Relaxed structures: In5AlSb6

In In5AlSb6, one Sb atom in 18 (site 4 of 6) was replaced by S, As or Te. All runs used one cell of 36 atoms, in which the atoms and the lattice relaxed.

S substituting for Sb (site 4 of 6) in In5AlSb6 (P3m1), 1 in 18, relaxed in r2SCAN:
{"group": "P31m", "cell": {"a": 7.949, "c": 22.349}, "sites": [["Al", "3c", 0, 0.6832, 0.3359], ["In", "1a", 0, 0, 0.0035], ["In", "1a", 0, 0, 0.4911], ["In", "2b", "1/3", "2/3", 0.0027], ["In", "2b", "1/3", "2/3", 0.4944], ["In", "3c", 0, 0.3304, 0.6631], ["In", "3c", 0, 0.3357, 0.173], ["In", "3c", 0, 0.6666, 0.8329], ["S", "1a", 0, 0, 0.3664], ["Sb", "1a", 0, 0, 0.8763], ["Sb", "2b", "1/3", "2/3", 0.3681], ["Sb", "2b", "1/3", "2/3", 0.8761], ["Sb", "3c", 0, 0.332, 0.5356], ["Sb", "3c", 0, 0.3345, 0.0464], ["Sb", "3c", 0, 0.6649, 0.7059], ["Sb", "3c", 0, 0.671, 0.2171]]}

S substituting for Sb (site 4 of 6) in In5AlSb6 (P3m1), 1 in 18, relaxed in PBEsol:
{"group": "P31m", "cell": {"a": 7.907, "c": 22.201}, "sites": [["Al", "3c", 0, 0.6845, 0.3364], ["In", "1a", 0, 0, 0.0038], ["In", "1a", 0, 0, 0.4907], ["In", "2b", "1/3", "2/3", 0.0027], ["In", "2b", "1/3", "2/3", 0.4942], ["In", "3c", 0, 0.3298, 0.663], ["In", "3c", 0, 0.3357, 0.1731], ["In", "3c", 0, 0.6667, 0.8329], ["S", "1a", 0, 0, 0.3666], ["Sb", "1a", 0, 0, 0.8764], ["Sb", "2b", "1/3", "2/3", 0.3678], ["Sb", "2b", "1/3", "2/3", 0.876], ["Sb", "3c", 0, 0.332, 0.5355], ["Sb", "3c", 0, 0.3348, 0.0464], ["Sb", "3c", 0, 0.6644, 0.7058], ["Sb", "3c", 0, 0.6709, 0.2172]]}

As substituting for Sb (site 4 of 6) in In5AlSb6 (P3m1), 1 in 18, relaxed in r2SCAN:
{"group": "P31m", "cell": {"a": 7.916, "c": 22.4}, "sites": [["Al", "3c", 0, 0.3161, 0.6641], ["As", "1a", 0, 0, 0.6322], ["In", "1a", 0, 0, 0.5116], ["In", "1a", 0, 0, 0.9966], ["In", "2b", "1/3", "2/3", 0.5058], ["In", "2b", "1/3", "2/3", 0.9973], ["In", "3c", 0, 0.3333, 0.1673], ["In", "3c", 0, 0.6656, 0.8271], ["In", "3c", 0, 0.6689, 0.3375], ["Sb", "1a", 0, 0, 0.1232], ["Sb", "2b", "1/3", "2/3", 0.1235], ["Sb", "2b", "1/3", "2/3", 0.6321], ["Sb", "3c", 0, 0.331, 0.7831], ["Sb", "3c", 0, 0.3348, 0.2936], ["Sb", "3c", 0, 0.6658, 0.9533], ["Sb", "3c", 0, 0.6695, 0.4637]]}

As substituting for Sb (site 4 of 6) in In5AlSb6 (P3m1), 1 in 18, relaxed in PBEsol:
{"group": "P31m", "cell": {"a": 7.877, "c": 22.32}, "sites": [["Al", "3c", 0, 0.3162, 0.6636], ["As", "1a", 0, 0, 0.6322], ["In", "1a", 0, 0, 0.512], ["In", "1a", 0, 0, 0.9965], ["In", "2b", "1/3", "2/3", 0.5064], ["In", "2b", "1/3", "2/3", 0.9973], ["In", "3c", 0, 0.3333, 0.1675], ["In", "3c", 0, 0.6656, 0.8269], ["In", "3c", 0, 0.6689, 0.3379], ["Sb", "1a", 0, 0, 0.123], ["Sb", "2b", "1/3", "2/3", 0.1234], ["Sb", "2b", "1/3", "2/3", 0.6324], ["Sb", "3c", 0, 0.3311, 0.7829], ["Sb", "3c", 0, 0.3349, 0.2935], ["Sb", "3c", 0, 0.6658, 0.9531], ["Sb", "3c", 0, 0.6696, 0.4638]]}

Te substituting for Sb (site 4 of 6) in In5AlSb6 (P3m1), 1 in 18, relaxed in r2SCAN:
{"group": "P31m", "cell": {"a": 8.013, "c": 22.4}, "sites": [["Al", "3c", 0, 0.6554, 0.3322], ["In", "1a", 0, 0, 0.0023], ["In", "1a", 0, 0, 0.5008], ["In", "2b", "1/3", "2/3", 0.0022], ["In", "2b", "1/3", "2/3", 0.4962], ["In", "3c", 0, 0.3331, 0.6658], ["In", "3c", 0, 0.3348, 0.1708], ["In", "3c", 0, 0.6666, 0.8336], ["Sb", "1a", 0, 0, 0.8756], ["Sb", "2b", "1/3", "2/3", 0.369], ["Sb", "2b", "1/3", "2/3", 0.8757], ["Sb", "3c", 0, 0.3336, 0.0445], ["Sb", "3c", 0, 0.3355, 0.5382], ["Sb", "3c", 0, 0.6666, 0.7068], ["Sb", "3c", 0, 0.6681, 0.2139], ["Te", "1a", 0, 0, 0.3675]]}

Te substituting for Sb (site 4 of 6) in In5AlSb6 (P3m1), 1 in 18, relaxed in PBEsol:
{"group": "P31m", "cell": {"a": 7.982, "c": 22.205}, "sites": [["Al", "3c", 0, 0.6566, 0.332], ["In", "1a", 0, 0, 0.0028], ["In", "1a", 0, 0, 0.5014], ["In", "2b", "1/3", "2/3", 0.0025], ["In", "2b", "1/3", "2/3", 0.4966], ["In", "3c", 0, 0.3329, 0.6662], ["In", "3c", 0, 0.3351, 0.1707], ["In", "3c", 0, 0.6667, 0.8341], ["Sb", "1a", 0, 0, 0.8757], ["Sb", "2b", "1/3", "2/3", 0.3689], ["Sb", "2b", "1/3", "2/3", 0.8756], ["Sb", "3c", 0, 0.3337, 0.0441], ["Sb", "3c", 0, 0.3357, 0.5383], ["Sb", "3c", 0, 0.6664, 0.7068], ["Sb", "3c", 0, 0.6686, 0.2129], ["Te", "1a", 0, 0, 0.3677]]}
